Trigonal SrMgCu2Si2 from first principles

This crystal was derived from SrMgPt2Si2 (P-3m1) by replacing Pt by Cu.

Structure relaxed by r2SCAN in our DFT code. Relaxed separately: the hybrid HSE06 (our DFT code).

Computing times, on virtual CPUs of a shared AMD EPYC server
Method | k-points | One run
r2SCAN (our DFT code) | 11×11×6 | 64 s on 1 CPU
r2SCAN+SOC (our DFT code) | 11×11×6 | 96 s on 1 CPU
HSE06 (our DFT code) | 9×9×5 | 37 s on 6 CPUs
One run is the wall time to compute the 6-atom cell from scratch, at fixed geometry with those k-points, plus any analysis of its bands, orbitals and charges, which differs between methods.

The plasma energy is the unscreened one, from the bands' slopes on the Fermi surface, which was sampled on a fine grid of its own, and not on the k-mesh. It is not the plasmon's energy, which is shifted by transitions between bands. Among metals that have been measured, Drude fits to optical data mostly come within 10% of such values for simple and noble metals. They are up to about 40% lower for transition metals and their compounds, and lower still for strongly correlated ones. The mean over directions is a root mean square. The resistivity is only the part that phonons cause in a perfect, ordered crystal, by the Boltzmann equation with harmonic phonons and no thermal expansion. In tests, half of 74 compounds measured 1.1 to 2 times r2SCAN's value, or 1.2 to 2.1 times PBEsol's, in part from their defects. A quarter measured more, carbides often several times as much, and a few about a third less than was computed. The mean over directions is the inverse of the mean conductivity, and is near a polycrystal's value. HSE06 tends to make a metal's bands too wide and its moments too large, so a GGA is often nearer to measurement.

Formation energy (eV/atom): r2SCAN gives −0.310, HSE06 gives −0.266
Volume per atom (Å³): r2SCAN gives 18.25, HSE06 gives 18.49
Resistivity from phonons at 300 K (mean over directions), in μΩ cm: r2SCAN gives 18.1
Drude plasma energy (mean over directions), in eV: r2SCAN gives 4.78

It has no band gap in r2SCAN. It has none in HSE06 either. TM in the program VASP has no result, as its relaxation didn't settle in 14 steps.

At 0 K, r2SCAN finds no imaginary vibration in a supercell of 192 atoms.

{"space_group": "P-3m1 (No. 164)", "abc_angstrom": [4.159, 4.159, 7.308], "angles": [90, 90, 120], "sites": [["Mg", "1b", 0, 0, 0.5], ["Si", "2d", 0.6667, 0.3333, 0.2975], ["Sr", "1a", 0, 0, 0], ["Cu", "2d", 0.3333, 0.6667, 0.333]]}